Magnetic moments of Gd12Co6Pb (Im-3)

The starting structure is Materials Project mp-1213266.

VASP relaxed the atoms and the lattice in PBE+U, with PBE PAW potentials (Co, Gd, Pb_d), a 520 eV cutoff, Gaussian smearing of 0.1 eV, U = 6 eV on Gd f and 4×4×4 k-points along the computed cell's own vectors. The spins are collinear and spin–orbit coupling is left out, so no moment has an orbital part. An atom's moment is the part within a sphere round it, so the atoms' moments needn't add up to the cell's. In a test, such moments on V to Ni lay typically 0.2 to 0.4 μB from measured ordered moments.

Computing times, on virtual CPUs of a shared server
Method | k-points | Work | Runs | Total CPU time
PBE+U (VASP) | 4×4×4 | 1 cell of 19 atoms, relaxed | 8 | 31 h
A total includes any relaxation, mostly from another method's geometry, and further runs for band edges, spin states, other properties or references, whose cells and meshes can differ.

The PBE+U formation energy is against the pure elements, each relaxed by the same method, and has no fitted corrections. In a test on known compounds, such values lay typically 0.05 eV per atom from measured enthalpies, and over 0.18 in one case of ten. It doesn't show whether the crystal is stable against other compounds.

Net spin moment of the 19-atom cell: PBE+U gives 85.02 μB
Formation energy: PBE+U gives −0.198 eV/atom
Volume: PBE+U gives 25.05 Å³ per atom

In PBE+U the state given has antiparallel spins that don't cancel, and no gap or one of under 0.1 eV. Its spins started with sizes of 2.5 μB on Co and 7 μB on Gd. The crystal was first relaxed from a start with the spin of Gd opposed to those of the 3d metals, and one other pattern of signs was then tried at that geometry. That ended with much the same moments as the first. An order that wasn't tried may lie lower. The relaxation kept the symmetry of the atoms and their starting spins. Any distortions of under 0.02 Å were then averaged out.

The crystal is cubic (Im-3). Its 19-atom cell in JSON:
{"lattice_angstrom": [[-4.9183, 4.9183, 4.9183], [4.9183, -4.9183, 4.9183], [4.9183, 4.9183, -4.9183]], "species": ["Co", "Co", "Co", "Co", "Co", "Co", "Gd", "Gd", "Gd", "Gd", "Gd", "Gd", "Gd", "Gd", "Gd", "Gd", "Gd", "Gd", "Pb"], "fractional": [[0.8885, 0.3885, 0.5], [0.1115, 0.6115, 0.5], [0.3885, 0.5, 0.8885], [0.6115, 0.5, 0.1115], [0.5, 0.8885, 0.3885], [0.5, 0.1115, 0.6115], [0.8065, 0.6954, 0.502], [0.1935, 0.3046, 0.498], [0.1935, 0.6954, 0.8889], [0.8065, 0.3046, 0.1111], [0.6954, 0.502, 0.8065], [0.3046, 0.498, 0.1935], [0.6954, 0.8889, 0.1935], [0.3046, 0.1111, 0.8065], [0.502, 0.8065, 0.6954], [0.498, 0.1935, 0.3046], [0.1111, 0.8065, 0.3046], [0.8889, 0.1935, 0.6954], [0.0, 0.0, 0.0]]}

Spin moments in μB, in the same order of atoms:
PBE+U: −0.74 −0.74 −0.74 −0.74 −0.74 −0.74 7.00 7.00 7.00 7.00 7.00 7.00 7.00 7.00 7.00 7.00 7.00 7.00 −0.07